Relaxed structures: Mg7Zn

One point defect at a time was put into Mg7Zn: Zn-on-Mg antisite (site 1 of 3); Zn vacancy; Mg-on-Zn antisite. The perfect cell has 48 atoms. Its lattice was held, and the atoms relaxed.

A neutral Zn-on-Mg antisite (site 1 of 3) in Mg7Zn (P-6m2), 48-atom cell, relaxed in r2SCAN:
{"group": "Amm2", "cell": {"a": 10.062, "b": 18.714, "c": 10.804}, "sites": [["Mg", "2b", 0.5, 0, 0.4993], ["Mg", "4c", 0.2464, 0, 0.3368], ["Mg", "4c", 0.2517, 0, 0.8396], ["Mg", "4d", 0, 0.0816, 0.7455], ["Mg", "4d", 0, 0.0836, 0.2624], ["Mg", "4d", 0, 0.1643, 0.0003], ["Mg", "4d", 0, 0.2489, 0.749], ["Mg", "4e", 0.5, 0.0829, 0.2511], ["Mg", "4e", 0.5, 0.0837, 0.7453], ["Mg", "4e", 0.5, 0.1648, 0.9985], ["Mg", "4e", 0.5, 0.2493, 0.749], ["Mg", "8f", 0.2419, 0.0837, 0.5783], ["Mg", "8f", 0.2479, 0.0814, 0.0847], ["Mg", "8f", 0.2492, 0.1654, 0.8323], ["Mg", "8f", 0.2501, 0.248, 0.5805], ["Mg", "8f", 0.2516, 0.1682, 0.3358], ["Zn", "2a", 0, 0, 0.0027], ["Zn", "2a", 0, 0, 0.5001], ["Zn", "2b", 0.5, 0, 0.0014], ["Zn", "4d", 0, 0.17, 0.4983], ["Zn", "4e", 0.5, 0.1671, 0.4992]]}

A neutral Zn-on-Mg antisite (site 1 of 3) in Mg7Zn (P-6m2), 48-atom cell, relaxed in PBEsol:
{"group": "Amm2", "cell": {"a": 10.054, "b": 18.686, "c": 10.788}, "sites": [["Mg", "2a", 0, 0, 0.4993], ["Mg", "4c", 0.2488, 0, 0.839], ["Mg", "4c", 0.2535, 0, 0.3366], ["Mg", "4d", 0, 0.0828, 0.2507], ["Mg", "4d", 0, 0.0836, 0.7456], ["Mg", "4d", 0, 0.1651, 0.9987], ["Mg", "4d", 0, 0.2492, 0.7489], ["Mg", "4e", 0.5, 0.0817, 0.7454], ["Mg", "4e", 0.5, 0.0836, 0.2629], ["Mg", "4e", 0.5, 0.1643, 0.0005], ["Mg", "4e", 0.5, 0.2489, 0.7493], ["Mg", "8f", 0.2482, 0.1681, 0.336], ["Mg", "8f", 0.25, 0.248, 0.5804], ["Mg", "8f", 0.2508, 0.1654, 0.8323], ["Mg", "8f", 0.2522, 0.0814, 0.0844], ["Mg", "8f", 0.2583, 0.0837, 0.5782], ["Zn", "2a", 0, 0, 0.0012], ["Zn", "2b", 0.5, 0, 0.0026], ["Zn", "2b", 0.5, 0, 0.5005], ["Zn", "4d", 0, 0.1671, 0.4994], ["Zn", "4e", 0.5, 0.1696, 0.4986]]}

A neutral Zn vacancy in Mg7Zn (P-6m2), 48-atom cell, relaxed in r2SCAN:
{"group": "P-62m", "cell": {"a": 10.804, "c": 10.062}, "sites": [["Mg", "3f", 0, 0.5006, 0], ["Mg", "3g", 0, 0.5011, 0.5], ["Mg", "6i", 0, 0.1644, 0.2523], ["Mg", "6i", 0, 0.6688, 0.2492], ["Mg", "6j", 0.1686, 0.3375, 0], ["Mg", "6k", 0.1669, 0.8325, 0.5], ["Mg", "12l", 0.1698, 0.505, 0.2507], ["Zn", "1b", 0, 0, 0.5], ["Zn", "2c", "1/3", "2/3", 0], ["Zn", "2d", "1/3", "2/3", 0.5]]}

A neutral Zn vacancy in Mg7Zn (P-6m2), 48-atom cell, relaxed in PBEsol:
{"group": "P-62m", "cell": {"a": 10.788, "c": 10.054}, "sites": [["Mg", "3f", 0, 0.5005, 0], ["Mg", "3g", 0, 0.501, 0.5], ["Mg", "6i", 0, 0.164, 0.2518], ["Mg", "6i", 0, 0.6685, 0.2493], ["Mg", "6j", 0.1683, 0.3369, 0], ["Mg", "6k", 0.1669, 0.8328, 0.5], ["Mg", "12l", 0.17, 0.505, 0.2506], ["Zn", "1b", 0, 0, 0.5], ["Zn", "2c", "1/3", "2/3", 0], ["Zn", "2d", "1/3", "2/3", 0.5]]}

A neutral Mg-on-Zn antisite in Mg7Zn (P-6m2), 48-atom cell, relaxed in r2SCAN:
{"group": "P-62m", "cell": {"a": 10.804, "c": 10.062}, "sites": [["Mg", "1a", 0, 0, 0], ["Mg", "3f", 0, 0.5016, 0], ["Mg", "3g", 0, 0.5008, 0.5], ["Mg", "6i", 0, 0.166, 0.2549], ["Mg", "6i", 0, 0.6689, 0.2491], ["Mg", "6j", 0.1685, 0.3396, 0], ["Mg", "6k", 0.167, 0.8315, 0.5], ["Mg", "12l", 0.1698, 0.5052, 0.2509], ["Zn", "1b", 0, 0, 0.5], ["Zn", "2c", "1/3", "2/3", 0], ["Zn", "2d", "1/3", "2/3", 0.5]]}

A neutral Mg-on-Zn antisite in Mg7Zn (P-6m2), 48-atom cell, relaxed in PBEsol:
{"group": "P-62m", "cell": {"a": 10.788, "c": 10.054}, "sites": [["Mg", "1a", 0, 0, 0], ["Mg", "3f", 0, 0.5016, 0], ["Mg", "3g", 0, 0.5007, 0.5], ["Mg", "6i", 0, 0.1658, 0.255], ["Mg", "6i", 0, 0.6688, 0.2492], ["Mg", "6j", 0.1685, 0.3396, 0], ["Mg", "6k", 0.167, 0.8315, 0.5], ["Mg", "12l", 0.1699, 0.5053, 0.2509], ["Zn", "1b", 0, 0, 0.5], ["Zn", "2c", "1/3", "2/3", 0], ["Zn", "2d", "1/3", "2/3", 0.5]]}
